Computed properties of SnZnSe2 (P63mc)

The starting structure is that of InSe (P6_3/mmc), with In replaced by equal parts of Zn and Sn in one ordered arrangement.

Method
The geometry is from r2SCAN+rVV10 (VASP, 450 eV cutoff) under symmetry constraints. Single-point runs followed with G0W0@r2SCAN (VASP) and MVS (VASP). Values from rev-vdW-DF2 (VASP) follow a separate relaxation.

Computing times, on virtual CPUs of a shared AMD EPYC server
Method | k-points | One run
r2SCAN+rVV10 (VASP) | 8×8×2 | not given
rev-vdW-DF2 (VASP) | 8×8×2 | not given
r2SCAN (GPAW) | 8×8×2 | 14 min on 6 CPUs
MVS (VASP) | 8×8×2 | not given
HSE06 (VASP) | 4×4×1 | not given
G0W0@r2SCAN (VASP) | 4×4×1 | not given
evGW0@r2SCAN (VASP) | 4×4×1 | not given
One run is the wall time to compute the 8-atom cell from scratch, at fixed geometry with those k-points, plus any analysis of its bands, orbitals and charges, which differs between methods. Semilocal runs correct the energies, forces and stresses of HSE06 (VASP) for a coarse k-mesh, and a single run's time leaves them out.

The G0W0@r2SCAN gap is rough, as its basis and k-mesh aren't fully converged. MVS is the meta-GGA “made very simple”, a forerunner of SCAN.

Properties
Property | Method and value
Band gap (eV) | r2SCAN+rVV10 gives 0.77, G0W0@r2SCAN gives 1.22, rev-vdW-DF2 gives 0.59, MVS gives 0.86
Formation energy (eV/atom) | r2SCAN+rVV10 gives −0.492, rev-vdW-DF2 gives −0.419
Volume per atom (Å³) | r2SCAN+rVV10 gives 27.42, rev-vdW-DF2 gives 27.96
Harmonic-mean electron mass (m_e) | r2SCAN+rVV10 gives 0.390, MVS gives 0.422
Harmonic-mean hole mass (m_e) | r2SCAN+rVV10 gives 0.39, rev-vdW-DF2 gives 0.37, MVS gives 0.40

In r2SCAN+rVV10 the gap is indirect; the valence edge is mainly Se p; the conduction edge is mainly Sn p and Se p. The self-consistent evGW0@r2SCAN in the program VASP gives a band gap of 1.18 eV.

Structure
The crystal is hexagonal (P63mc). Its primitive cell in extended XYZ format, in Å:
8
Lattice="3.9684 0 0 -1.9842 3.4368 0 0 0 16.0811" pbc="T T T"
Zn 0 2.291 5.629
Zn 1.984 1.146 13.67
Se 0 2.291 9.403
Se 1.984 1.146 1.362
Se 1.984 1.146 6.262
Se 0 2.291 14.302
Sn 1.984 1.146 10.868
Sn 0 2.291 2.828